Relaxed structures from a DFT study of Si on Zr's site in ZrO2 (P42/nmc)

They can include metastable forms and reference structures, such as a clean host or a free molecule. Learned potentials proposed many of the starting structures, and made any amorphous part.

A periodic cell (O40SiZr19), relaxed in r2SCAN:
60
Lattice="3.6008 7.2017 -5.2272 3.6008 7.2017 5.2272 7.2017 -3.6008 -5.2272" pbc="T T T"
O 9.964 2.837 -8.092
O 8.088 4.441 -7.609
Zr 6.349 4.487 -6.58
Zr 9.986 4.492 -6.488
O 6.294 6.256 -5.561
O 9.891 2.618 -5.483
O 6.32 2.78 -5.482
O 9.864 6.37 -5.491
O 13.443 9.918 -5.464
O 7.995 0.899 -4.994
O 4.3 4.431 -4.986
O 8.214 4.496 -4.995
O 11.842 8.039 -4.981
O 8.019 8.13 -4.876
Zr 4.502 6.223 -3.95
Zr 8.124 -0.888 -3.943
Zr 4.518 2.678 -3.904
Zr 8.105 2.697 -3.923
Zr 8.084 6.282 -3.944
Zr 11.627 6.301 -3.894
Zr 11.703 9.898 -3.923
Zr 8.106 9.981 -3.95
O 2.674 2.614 -2.966
O 6.292 5.947 -3.032
O 6.314 10.252 -3.031
O 6.373 -1.102 -2.857
O 9.903 2.588 -2.85
O 6.305 2.809 -2.851
O 9.836 6.503 -2.857
O 9.843 9.764 -2.865
O 8.024 0.917 -2.363
O 4.433 4.46 -2.352
O 8.185 4.484 -2.363
O 11.723 8.164 -2.38
O 8.176 11.742 -2.352
O 4.548 0.887 -2.284
O 4.86 8.109 -2.177
O 7.748 8.089 -2.173
Zr 2.656 4.513 -1.352
Zr 6.311 4.582 -1.355
Zr 6.297 11.621 -1.356
Zr 2.703 0.898 -1.309
Zr 6.318 0.942 -1.264
Zr 9.892 4.454 -1.264
Si 6.303 8.1 -1.309
Zr 9.822 8.109 -1.262
O 6.291 6.656 -0.443
O 6.313 9.544 -0.443
O 2.716 2.743 -0.333
O 9.946 6.23 -0.266
O 6.366 2.681 -0.239
O 4.705 4.568 0.24
O 7.966 4.559 0.247
O 0.986 0.869 0.348
O 4.15 8.112 0.415
O 8.455 8.089 0.414
Zr 4.486 6.319 1.325
Zr 8.183 6.297 1.332
O 6.333 6.386 2.259
O 4.459 8.113 2.943

A periodic cell (O40SiZr19, charge +2), relaxed in r2SCAN:
60
Lattice="3.6008 7.2017 -5.2272 3.6008 7.2017 5.2272 7.2017 -3.6008 -5.2272" pbc="T T T"
O 9.891 2.755 -8.116
O 8.105 4.481 -7.631
Zr 6.351 4.478 -6.592
Zr 9.961 4.505 -6.586
O 10.121 2.746 -5.494
O 6.219 6.21 -5.512
O 13.499 10.01 -5.487
O 6.315 2.811 -5.424
O 9.938 6.304 -5.404
O 8.118 0.973 -5.01
O 8.212 4.488 -5.044
O 11.923 8.038 -5.004
O 8.025 8.085 -4.86
Zr 8.156 -0.832 -3.972
Zr 8.104 6.234 -3.975
Zr 4.44 6.251 -3.983
Zr 8.081 2.724 -3.908
Zr 8.03 9.9 -3.885
Zr 11.672 9.901 -3.933
Zr 4.554 2.699 -3.826
Zr 11.61 6.444 -3.751
O 9.93 2.647 -2.891
O 2.698 2.702 -2.915
O 6.322 6.299 -2.9
O 6.281 10.216 -2.899
O 6.391 -1.001 -2.817
O 6.312 2.823 -2.812
O 9.784 6.515 -2.794
O 9.826 9.799 -2.825
O 8.021 1.006 -2.389
O 8.152 4.516 -2.401
O 4.507 4.558 -2.385
O 11.697 8.146 -2.357
O 8.19 11.834 -2.406
O 4.692 7.938 -2.32
O 4.547 0.916 -2.241
O 7.737 8.179 -2.103
Si 6.219 7.61 -1.626
Zr 6.297 11.858 -1.443
Zr 2.655 0.898 -1.304
Zr 6.326 0.859 -1.255
Zr 6.33 4.438 -1.291
Zr 2.708 4.546 -1.342
Zr 9.892 4.571 -1.28
Zr 9.757 8.17 -1.23
O 6.245 6.407 -0.443
O 5.881 8.877 -0.368
O 2.715 2.744 -0.289
O 6.409 2.62 -0.212
O 9.952 6.309 -0.219
O 4.651 4.456 0.243
O 8.01 4.558 0.244
O 7.754 11.542 0.2
O 0.982 0.916 0.286
O 4.65 8.275 0.253
O 8.401 8.131 0.431
Zr 4.575 6.234 1.271
Zr 8.199 6.327 1.337
O 6.355 6.44 2.276
O 4.431 8.193 2.859

A periodic cell (O40SiZr19, charge +4), relaxed in r2SCAN:
60
Lattice="3.6008 7.2017 -5.2272 3.6008 7.2017 5.2272 7.2017 -3.6008 -5.2272" pbc="T T T"
O 9.89 2.797 -8.113
O 8.037 4.528 -7.654
Zr 9.875 4.471 -6.65
Zr 6.27 4.478 -6.535
O 6.135 6.29 -5.578
O 10.194 2.803 -5.49
O 13.451 10.038 -5.513
O 6.157 2.701 -5.376
O 10.034 6.173 -5.339
O 8.105 4.461 -5.086
O 8.166 0.99 -5.047
O 8.118 8.026 -4.963
O 11.974 7.979 -5.025
Zr 8.157 6.218 -3.968
Zr 4.403 6.344 -4.048
Zr 11.695 9.869 -3.979
Zr 8.186 -0.761 -3.886
Zr 8.11 2.734 -3.893
Zr 8.025 9.845 -3.898
Zr 4.586 2.898 -3.735
Zr 11.633 6.443 -3.69
O 6.296 6.234 -3.034
O 9.931 2.621 -2.921
O 6.373 -1.019 -2.781
O 2.723 2.775 -2.816
O 6.362 2.835 -2.797
O 9.826 9.809 -2.83
O 6.31 10.178 -2.835
O 9.825 6.497 -2.746
O 4.611 0.909 -2.373
O 8.018 0.973 -2.413
O 8.187 4.538 -2.403
O 4.524 4.56 -2.378
O 11.715 8.179 -2.37
O 8.186 11.821 -2.44
O 4.763 7.978 -2.232
O 7.785 8.033 -2.234
Si 6.277 7.419 -1.786
Zr 6.306 11.895 -1.462
Zr 2.703 0.905 -1.385
Zr 9.881 8.221 -1.352
Zr 6.376 4.356 -1.279
Zr 2.768 4.51 -1.276
Zr 6.336 0.76 -1.233
Zr 9.876 4.707 -1.191
O 6.258 6.316 -0.528
O 6.297 8.71 -0.304
O 6.443 2.56 -0.213
O 2.717 2.688 -0.221
O 9.66 6.549 -0.136
O 4.611 4.404 0.218
O 8.018 4.536 0.249
O 7.814 11.637 0.174
O 0.762 1.033 0.327
O 7.532 8.349 0.42
O 5.117 8.327 0.469
Zr 4.559 6.189 1.259
Zr 8.133 6.273 1.388
O 6.316 6.453 2.277
O 4.412 8.235 2.899

A periodic cell (O40SiZr19, charge -2), relaxed in r2SCAN:
60
Lattice="3.6008 7.2017 -5.2272 3.6008 7.2017 5.2272 7.2017 -3.6008 -5.2272" pbc="T T T"
O 9.932 2.74 -8.089
O 8.139 4.554 -7.561
Zr 6.35 4.506 -6.517
Zr 9.884 4.548 -6.508
O 6.362 2.711 -5.525
O 9.838 2.756 -5.513
O 6.24 6.295 -5.463
O 9.92 6.336 -5.489
O 13.543 9.826 -5.497
O 4.482 4.411 -4.982
O 8.033 8.094 -5.047
O 8.138 0.93 -4.932
O 8.088 4.554 -4.939
O 11.572 8.166 -4.926
Zr 4.51 6.193 -3.952
Zr 8.114 -0.898 -3.918
Zr 4.5 2.63 -3.905
Zr 8.12 2.736 -3.921
Zr 8.058 6.377 -3.858
Zr 11.659 6.352 -3.923
Zr 8.138 9.844 -3.929
Zr 11.739 9.926 -3.905
O 6.349 10.122 -2.99
O 6.275 -0.795 -2.902
O 2.663 2.679 -2.946
O 6.281 2.69 -2.912
O 9.909 2.682 -2.902
O 6.273 6.112 -2.911
O 9.89 6.123 -2.895
O 9.939 10.085 -2.91
O 8.317 8.121 -2.572
O 11.659 8.095 -2.359
O 4.476 0.976 -2.348
O 8.08 0.952 -2.325
O 8.089 4.402 -2.287
O 4.436 4.465 -2.339
O 8.166 11.821 -2.331
O 4.501 8.364 -2.236
Zr 6.328 11.694 -1.404
Zr 2.686 0.873 -1.312
Zr 6.293 0.934 -1.329
Zr 6.256 4.543 -1.337
Zr 9.908 4.463 -1.295
Zr 9.841 8.093 -1.291
Zr 2.655 4.51 -1.25
Si 5.861 8.323 -1.09
O 2.571 2.666 -0.334
O 6.229 2.752 -0.274
O 9.999 6.293 -0.311
O 6.071 9.934 -0.341
O 6.283 6.038 -0.021
O 4.288 4.475 0.282
O 8.292 4.479 0.298
O 4.554 8.075 0.263
O 8.261 8.091 0.295
O 0.863 0.85 0.361
Zr 4.587 6.24 1.341
Zr 8.083 6.301 1.274
O 6.366 6.357 2.437
O 4.508 8.028 2.905

A periodic cell (O40SiZr19, charge -1, atomic moments summing to 0.6 μB), relaxed in r2SCAN:
60
Lattice="3.6008 7.2017 -5.2272 3.6008 7.2017 5.2272 7.2017 -3.6008 -5.2272" pbc="T T T"
O 9.9 2.794 -8.094
O 8.107 4.527 -7.579
Zr 6.334 4.497 -6.546
Zr 9.879 4.523 -6.523
O 6.328 2.741 -5.486
O 9.952 2.715 -5.484
O 6.232 6.281 -5.542
O 9.963 6.336 -5.473
O 13.475 9.928 -5.479
O 8.051 8.07 -5.054
O 4.354 4.44 -4.961
O 8.164 4.529 -4.976
O 8.148 0.93 -4.94
O 11.733 8.149 -4.942
Zr 8.166 -0.856 -3.911
Zr 4.515 2.666 -3.92
Zr 8.094 2.74 -3.906
Zr 4.491 6.249 -3.929
Zr 8.083 6.349 -3.874
Zr 11.683 6.387 -3.89
Zr 8.109 9.813 -3.928
Zr 11.709 9.972 -3.937
O 6.292 6.006 -3.008
O 6.352 10.201 -2.989
O 6.343 -0.99 -2.872
O 2.689 2.616 -2.925
O 9.879 2.627 -2.876
O 6.279 2.763 -2.873
O 9.897 6.242 -2.858
O 9.907 9.972 -2.872
O 8.148 8.104 -2.516
O 4.547 0.891 -2.378
O 11.689 8.093 -2.357
O 8.04 0.909 -2.335
O 8.127 4.437 -2.319
O 4.415 4.488 -2.328
O 8.155 11.845 -2.299
O 4.647 8.113 -2.145
Zr 2.703 0.873 -1.351
Zr 6.305 0.929 -1.283
Zr 2.657 4.513 -1.264
Zr 9.901 4.51 -1.28
Zr 6.261 4.586 -1.332
Zr 9.776 8.119 -1.348
Zr 6.297 11.659 -1.337
Si 5.792 8.113 -0.89
O 6.141 6.468 -0.387
O 6.121 9.761 -0.37
O 2.677 2.682 -0.318
O 6.301 2.697 -0.261
O 9.929 6.309 -0.263
O 4.534 4.474 0.283
O 8.009 4.575 0.258
O 4.524 8.109 0.348
O 8.229 8.123 0.263
O 0.909 0.897 0.389
Zr 8.182 6.368 1.292
Zr 4.495 6.219 1.356
O 6.353 6.374 2.273
O 4.475 8.038 2.95

A periodic cell (O40SiZr19, charge +1, atomic moments summing to 0.9 μB), relaxed in r2SCAN:
60
Lattice="3.6008 7.2017 -5.2272 3.6008 7.2017 5.2272 7.2017 -3.6008 -5.2272" pbc="T T T"
O 9.965 2.844 -8.086
O 8.08 4.439 -7.619
Zr 6.343 4.483 -6.584
Zr 9.973 4.488 -6.515
O 6.3 6.253 -5.555
O 9.895 2.619 -5.47
O 6.32 2.785 -5.462
O 9.872 6.362 -5.476
O 13.433 9.932 -5.458
O 7.992 0.899 -4.999
O 4.294 4.433 -4.995
O 8.225 4.495 -5.003
O 11.855 8.034 -4.987
O 8.027 8.126 -4.89
Zr 8.13 -0.894 -3.933
Zr 4.515 2.686 -3.89
Zr 8.101 2.695 -3.909
Zr 4.501 6.226 -3.941
Zr 8.078 6.282 -3.938
Zr 11.626 6.319 -3.874
Zr 11.701 9.908 -3.917
Zr 8.097 9.965 -3.936
O 2.672 2.624 -2.954
O 6.292 5.95 -3.025
O 6.313 10.26 -3.02
O 9.838 9.765 -2.851
O 6.371 -1.093 -2.847
O 9.906 2.596 -2.844
O 6.299 2.812 -2.839
O 9.833 6.501 -2.846
O 8.019 0.928 -2.369
O 4.431 4.464 -2.36
O 8.185 4.483 -2.376
O 11.724 8.167 -2.387
O 8.176 11.752 -2.359
O 4.548 0.892 -2.296
O 4.857 8.116 -2.192
O 7.745 8.101 -2.187
Zr 2.662 4.506 -1.357
Zr 6.312 4.564 -1.369
Zr 6.291 11.647 -1.369
Zr 2.699 0.897 -1.322
Zr 6.314 0.934 -1.27
Zr 9.89 4.465 -1.275
Si 6.299 8.101 -1.325
Zr 9.826 8.114 -1.276
O 6.285 6.667 -0.438
O 6.308 9.53 -0.428
O 2.716 2.742 -0.322
O 9.945 6.234 -0.251
O 6.381 2.67 -0.226
O 4.709 4.557 0.234
O 7.956 4.573 0.235
O 0.99 0.868 0.332
O 4.197 8.11 0.378
O 8.432 8.093 0.393
Zr 4.494 6.296 1.339
Zr 8.183 6.297 1.343
O 6.333 6.393 2.267
O 4.454 8.12 2.921

A periodic cell (O40SiZr19, charge +3, atomic moments summing to 0.9 μB), relaxed in r2SCAN:
60
Lattice="3.6008 7.2017 -5.2272 3.6008 7.2017 5.2272 7.2017 -3.6008 -5.2272" pbc="T T T"
O 9.88 2.772 -8.117
O 8.036 4.472 -7.666
Zr 9.852 4.48 -6.65
Zr 6.305 4.437 -6.562
O 10.246 2.82 -5.509
O 6.218 6.215 -5.55
O 13.47 10.012 -5.49
O 6.304 2.765 -5.396
O 10.045 6.192 -5.347
O 8.187 4.452 -5.086
O 8.243 0.982 -4.968
O 11.921 8.029 -4.982
O 8.119 8.026 -4.899
Zr 4.403 6.234 -4.023
Zr 8.106 6.187 -3.991
Zr 8.163 -0.833 -3.945
Zr 8.074 2.711 -3.878
Zr 8.016 9.853 -3.906
Zr 11.652 9.921 -3.947
Zr 4.563 2.719 -3.797
Zr 11.567 6.532 -3.629
O 6.289 6.268 -2.973
O 9.919 2.635 -2.891
O 2.703 2.74 -2.878
O 6.294 10.206 -2.875
O 6.366 -1.005 -2.794
O 6.311 2.806 -2.795
O 9.792 9.78 -2.816
O 9.732 6.521 -2.734
O 8.005 0.98 -2.369
O 8.143 4.512 -2.414
O 4.503 4.56 -2.396
O 8.188 11.846 -2.433
O 4.557 0.907 -2.259
O 4.713 7.985 -2.291
O 11.683 8.17 -2.303
O 7.715 8.119 -2.197
Si 6.225 7.505 -1.753
Zr 6.285 11.865 -1.454
Zr 2.647 0.88 -1.346
Zr 6.325 4.403 -1.297
Zr 2.737 4.53 -1.294
Zr 9.872 4.597 -1.257
Zr 6.327 0.797 -1.216
Zr 9.683 8.172 -1.239
O 6.213 6.402 -0.511
O 6.022 8.886 -0.458
O 2.737 2.69 -0.269
O 6.419 2.603 -0.208
O 9.947 6.358 -0.179
O 4.622 4.424 0.223
O 8.007 4.578 0.228
O 7.783 11.546 0.167
O 0.938 0.914 0.271
O 8.257 8.156 0.38
O 5.053 8.455 0.372
Zr 4.546 6.194 1.273
Zr 8.182 6.353 1.335
O 6.333 6.485 2.234
O 4.398 8.215 2.819

A periodic cell (O40SiZr19, charge +4), relaxed in r2SCAN:
60
Lattice="3.6008 7.2017 -5.2272 3.6008 7.2017 5.2272 7.2017 -3.6008 -5.2272" pbc="T T T"
O 10.019 2.896 -8.003
O 9.85 6.082 -7.968
O 8.007 4.443 -7.645
Zr 6.228 4.448 -6.53
Zr 10.002 4.515 -6.447
O 6.259 6.294 -5.492
O 9.887 2.645 -5.38
O 6.029 2.682 -5.421
O 9.928 6.333 -5.401
O 13.445 10.001 -5.407
O 7.942 0.967 -5.09
O 8.102 4.471 -5.054
O 4.371 4.64 -5.019
O 11.856 8.038 -5.007
O 8.103 8.112 -5.003
Zr 7.792 -0.782 -3.975
Zr 8.117 6.296 -3.967
Zr 8.376 9.941 -4.017
Zr 8.105 2.741 -3.901
Zr 11.695 6.241 -3.889
Zr 4.607 6.433 -3.885
Zr 11.796 9.897 -3.914
Zr 4.517 2.988 -3.84
O 4.697 0.904 -3.704
O 6.353 6.046 -2.966
O 9.869 2.594 -2.758
O 2.704 2.652 -2.838
O 6.352 2.816 -2.765
O 9.89 6.508 -2.813
O 9.964 9.807 -2.793
O 8.149 0.701 -2.413
O 4.472 4.545 -2.397
O 8.225 4.532 -2.447
O 11.793 8.206 -2.436
O 8.028 11.487 -2.404
O 4.559 0.863 -2.227
O 4.958 8.193 -2.209
O 7.826 8.27 -2.218
Zr 6.373 4.629 -1.372
Zr 2.706 4.663 -1.38
Zr 9.962 8.169 -1.39
Zr 2.568 0.831 -1.31
Zr 9.842 4.572 -1.257
Si 6.406 8.177 -1.304
Zr 6.462 0.886 -1.193
Zr 6.32 11.792 -1.23
O 2.783 2.799 -0.353
O 6.567 6.76 -0.394
O 6.428 9.625 -0.417
O 6.415 2.644 -0.175
O 9.711 6.395 -0.15
O 7.982 4.497 0.151
O 4.819 4.628 0.201
O 0.922 1.014 0.251
O 4.268 8.073 0.354
O 2.698 2.927 1.12
Zr 4.394 6.305 1.344
Zr 8.002 6.056 1.397
O 6.198 6.318 2.402
O 4.404 8.144 2.891

A periodic cell (O40SiZr19, charge -2), relaxed in r2SCAN:
60
Lattice="3.6008 7.2017 -5.2272 3.6008 7.2017 5.2272 7.2017 -3.6008 -5.2272" pbc="T T T"
O 9.874 2.5 -8.136
O 8.144 4.546 -7.566
Zr 6.332 4.493 -6.495
Zr 9.947 4.524 -6.508
O 9.769 2.701 -5.553
O 6.317 2.691 -5.502
O 6.356 6.326 -5.484
O 9.855 6.338 -5.497
O 13.562 9.849 -5.51
O 11.732 8.049 -4.967
O 8.063 0.872 -4.936
O 4.612 4.522 -4.925
O 8.053 4.505 -4.928
O 8.081 8.123 -4.875
Zr 8.056 -0.995 -3.925
Zr 4.485 2.701 -3.904
Zr 8.125 2.664 -3.912
Zr 4.489 6.326 -3.894
Zr 8.009 6.276 -3.928
Zr 11.569 6.27 -3.889
Zr 11.7 9.839 -3.919
Zr 8.099 9.933 -3.901
O 2.624 2.718 -2.97
O 6.266 -0.7 -2.889
O 6.316 2.676 -2.904
O 9.941 2.694 -2.904
O 6.271 6.117 -2.9
O 9.796 6.329 -2.853
O 6.259 9.987 -2.915
O 9.937 10.003 -2.898
O 4.246 8.106 -2.581
O 4.466 1.045 -2.273
O 8.117 0.998 -2.311
O 4.473 4.369 -2.297
O 8.109 4.441 -2.317
O 11.616 8.06 -2.335
O 8.148 11.722 -2.342
O 8.099 8.33 -2.249
Zr 6.33 11.7 -1.357
Zr 2.665 0.903 -1.31
Zr 6.29 0.936 -1.334
Zr 9.893 4.437 -1.305
Zr 2.653 4.484 -1.309
Zr 6.28 4.523 -1.33
Si 6.618 8.416 -1.29
Zr 9.888 8.065 -1.222
O 6.564 9.905 -0.359
O 2.63 2.676 -0.297
O 9.951 6.241 -0.266
O 6.292 2.729 -0.246
O 6.312 6.039 -0.033
O 0.93 0.847 0.18
O 8.279 4.428 0.302
O 4.303 4.503 0.284
O 8.176 8.044 0.328
O 4.308 8.1 0.31
Zr 8.057 6.226 1.303
Zr 4.584 6.31 1.27
O 6.311 6.375 2.436
O 4.475 8.146 2.86

A periodic cell (O40SiZr19, charge -2), relaxed in r2SCAN:
60
Lattice="3.6008 7.2017 -5.2272 3.6008 7.2017 5.2272 7.2017 -3.6008 -5.2272" pbc="T T T"
O 9.846 2.573 -8.13
O 8.158 4.526 -7.574
Zr 6.347 4.519 -6.514
Zr 9.939 4.528 -6.488
O 6.411 2.702 -5.527
O 9.868 2.694 -5.517
O 6.393 6.331 -5.513
O 9.791 6.349 -5.522
O 13.534 9.872 -5.483
O 8.089 8.168 -4.98
O 8.121 0.877 -4.914
O 4.693 4.523 -4.921
O 8.103 4.509 -4.927
O 11.53 8.135 -4.922
Zr 8.137 -0.938 -3.9
Zr 4.435 2.705 -3.94
Zr 8.074 2.703 -3.919
Zr 4.437 6.318 -3.918
Zr 11.768 6.324 -3.92
Zr 8.16 6.357 -3.942
Zr 8.08 9.931 -3.884
Zr 11.667 9.926 -3.912
O 6.334 -0.815 -2.879
O 6.274 2.724 -2.881
O 9.897 2.763 -2.906
O 9.937 6.163 -2.9
O 6.296 6.392 -2.867
O 9.898 9.986 -2.87
O 6.3 10.077 -2.899
O 2.701 2.677 -2.775
O 4.4 8.022 -2.434
O 8.201 8.028 -2.441
O 4.492 0.909 -2.348
O 8.102 0.996 -2.293
O 4.482 4.526 -2.323
O 8.068 4.507 -2.326
O 11.662 8.053 -2.321
O 8.124 11.774 -2.296
Si 6.293 7.702 -1.533
Zr 9.908 4.48 -1.353
Zr 2.723 0.916 -1.286
Zr 6.295 0.947 -1.311
Zr 2.661 4.5 -1.282
Zr 6.277 4.491 -1.314
Zr 9.856 8.085 -1.276
Zr 6.317 11.651 -1.305
O 6.264 2.753 -0.259
O 6.291 6.333 -0.347
O 9.927 6.259 -0.28
O 2.695 2.701 -0.232
O 6.308 10.132 -0.026
O 0.935 0.889 0.239
O 4.476 4.53 0.298
O 8.118 4.506 0.272
O 4.313 8.145 0.326
O 8.293 8.123 0.32
Zr 8.151 6.334 1.298
Zr 4.5 6.359 1.308
O 6.337 6.298 2.286
O 4.544 8.039 2.901

A periodic cell (O96SiZr47), relaxed in r2SCAN:
144
Lattice="0 -7.2017 10.4544 7.2017 -10.8025 0 7.2017 10.8025 0" pbc="T T T"
O 4.5 4.52 0.25
O 8.102 8.093 0.249
O 4.509 -6.313 0.289
O 8.109 -6.283 0.252
O 4.505 -2.715 0.25
O 8.089 -2.687 0.302
O 11.717 -2.682 0.305
O 0.927 0.906 0.33
O 4.482 0.902 0.333
O 8.098 0.901 0.275
O 11.71 0.902 0.274
O 8.091 4.49 0.287
Zr 8.134 -8.064 1.293
Zr 4.505 -4.503 1.307
Zr 8.102 -4.499 1.306
Zr 11.706 -4.496 1.307
Zr 0.933 -0.925 1.295
Zr 4.476 -0.929 1.292
Zr 8.075 -0.876 1.332
Zr 11.731 -0.873 1.338
Zr 4.473 2.737 1.287
Zr 8.08 2.678 1.329
Zr 11.728 2.682 1.332
Zr 8.107 6.299 1.304
O 9.906 -7.775 2.224
O 2.705 -1.225 2.223
O 2.705 -4.504 2.343
O 6.305 -4.501 2.338
O 9.902 -4.501 2.343
O 9.902 -0.88 2.324
O 9.903 2.691 2.327
O 6.304 6.306 2.337
O 6.371 -8.249 2.358
O 6.236 -0.764 2.366
O 13.574 -0.762 2.367
O 6.235 2.57 2.36
O 4.524 -6.349 2.883
O 8.054 -6.272 2.896
O 0.857 -2.734 2.89
O 4.551 -2.739 2.893
O 8.086 -2.652 2.889
O 11.723 -2.652 2.889
O 8.097 0.904 2.902
O 11.704 0.901 2.903
O 4.55 4.541 2.897
O 8.084 4.46 2.88
O 8.466 -9.902 3.042
O 4.143 0.898 3.047
Zr 9.905 -6.378 3.894
Zr 2.703 -6.291 3.938
Zr 6.291 -6.278 3.924
Zr 6.316 -2.715 3.921
Zr 9.903 -2.71 3.941
Zr 13.496 -2.716 3.917
Zr 2.704 -2.621 3.892
Si 2.702 0.902 3.922
Zr 9.9 0.902 3.892
Zr 6.317 4.523 3.915
Zr 6.361 -9.899 3.961
Zr 6.237 0.906 3.958
O 9.905 -8.462 4.807
O 2.699 -0.535 4.809
O 2.698 -4.478 4.909
O 9.898 -4.52 4.919
O 9.907 2.687 4.949
O 6.256 -11.768 4.956
O 6.253 -8.035 4.953
O 6.299 -4.497 4.981
O 13.504 -4.499 4.979
O 6.342 -0.959 4.955
O 9.9 -0.882 4.955
O 6.342 2.771 4.954
O 4.563 -9.902 5.491
O 8.218 -6.365 5.491
O 11.575 -6.361 5.492
O 4.448 -6.273 5.511
O 8.158 -2.725 5.512
O 11.646 -2.725 5.51
O 1.02 -2.635 5.482
O 4.374 -2.632 5.484
O 8.041 0.905 5.488
O 8.156 4.528 5.509
O 7.762 -9.899 5.62
O 4.841 0.904 5.623
Zr 4.499 -8.098 6.517
Zr 0.914 -4.462 6.523
Zr 4.481 -4.461 6.524
Zr 8.122 -4.531 6.531
Zr 11.683 -4.531 6.528
Zr 8.105 -0.897 6.518
Zr 11.701 -0.903 6.519
Zr 8.101 2.707 6.519
Zr 8.064 -11.673 6.553
Zr 8.066 -8.131 6.559
Zr 11.741 -8.127 6.556
Zr 4.539 -0.868 6.556
O 9.9 -11.705 7.516
O 2.697 -8.098 7.545
O 9.905 -8.107 7.516
O 2.696 -4.473 7.547
O 6.283 -11.71 7.588
O 6.286 -8.09 7.593
O 6.301 -4.506 7.552
O 9.903 -4.534 7.569
O 13.499 -4.498 7.554
O 6.32 -0.916 7.59
O 9.901 -0.891 7.565
O 6.318 2.714 7.593
O 8.089 -13.5 8.1
O 4.498 -9.898 8.1
O 0.902 -6.281 8.129
O 4.493 -6.285 8.133
O 8.093 -6.305 8.119
O 11.714 -6.303 8.117
O 4.511 -2.701 8.1
O 8.115 -2.73 8.117
O 11.69 -2.713 8.118
O 8.103 0.9 8.097
O 8.107 -9.902 8.152
O 4.498 0.896 8.154
Zr 6.288 -13.502 9.146
Zr 2.698 -9.915 9.123
Zr 2.695 -6.304 9.143
Zr 9.902 -6.298 9.144
Zr 2.701 -2.686 9.122
Zr 6.314 -2.7 9.147
Zr 6.287 -9.897 9.16
Zr 9.903 -9.883 9.168
Zr 6.295 -6.297 9.153
Zr 13.507 -6.296 9.158
Zr 9.9 -2.713 9.161
Zr 6.318 0.906 9.164
O 2.702 -8.103 10.144
O 2.706 -4.495 10.137
O 6.311 -15.299 10.189
O 6.298 -11.702 10.187
O 9.906 -11.689 10.167
O 6.292 -8.099 10.199
O 9.903 -8.091 10.172
O 13.518 -8.096 10.201
O 6.293 -4.498 10.188
O 9.9 -4.511 10.184
O 6.304 -0.898 10.188
O 9.898 -0.909 10.181
